Crystal record: HfWN2O2 (Pc)

The starting structure is that of NbNO (P2_1/c), with Nb replaced by equal parts of Hf and W in one ordered arrangement.

PBEsol: plane-wave DFT (VASP), gave the structure
HSE06@PBE: hybrid DFT (GPAW), at the PBEsol geometry
PET-OMat-S: machine-learned potential, relaxed for itself

Computing times, on virtual CPUs of a shared server
Method | k-points | One run
PBEsol (VASP) | 5×5×5 | not given
HSE06@PBE (GPAW) | 3×3×3 | 5 min on 4 CPUs
PET-OMat-S | n/a | under 1 s on 1 CPU
One run is the wall time to compute the 12-atom cell from scratch, at fixed geometry with those k-points, plus any analysis of its bands, orbitals and charges, which differs between methods.

The HSE06@PBE k-mesh misses a band edge, which was reached by a step of 0.24 eV along the PBEsol bands. Spin-orbit coupling is left out of the properties listed below, though the crystal holds W. In PBEsol, the conduction edge lies off the points of symmetry and was only roughly located, which at times puts the electron mass 10% or more off.

The crystal is monoclinic (Pc). Its primitive cell in extended XYZ format, in Å:
12
Lattice="4.9941 0 0.0124 0 5.0308 0 -0.858 0 5.1175" pbc="T T T"
N 1.303 2.435 4.966
N 2.244 0.029 2.679
N 2.673 5.002 0.12
N 1.732 2.595 2.407
O 0.048 0.296 1.798
O 4.609 2.973 0.794
O 4.18 2.058 3.353
O -0.381 4.735 4.357
Hf 2.907 3.558 4.021
Hf 3.336 1.473 1.462
W 0.867 1.047 3.691
W 1.296 3.983 1.132

At 0 K, PBEsol finds no imaginary vibration at the zone centre.

Property | Method and value
Band gap (eV) | PBEsol gives 0.87, HSE06@PBE gives 1.98
Formation energy (eV/atom) | PBEsol gives −1.887
Volume per atom (Å³) | PBEsol gives 10.72, PET-OMat-S gives 11.15
Bulk modulus (GPa) | PBEsol gives 238, PET-OMat-S gives 227
Harmonic-mean electron mass (m_e) | PBEsol gives 0.941
Shear modulus (GPa) | PBEsol gives 118, PET-OMat-S gives 110

In PBEsol the gap is indirect; the conduction edge is mainly W d. In GPAW, PBEsol gives a harmonic-mean electron mass of 0.681 m_e.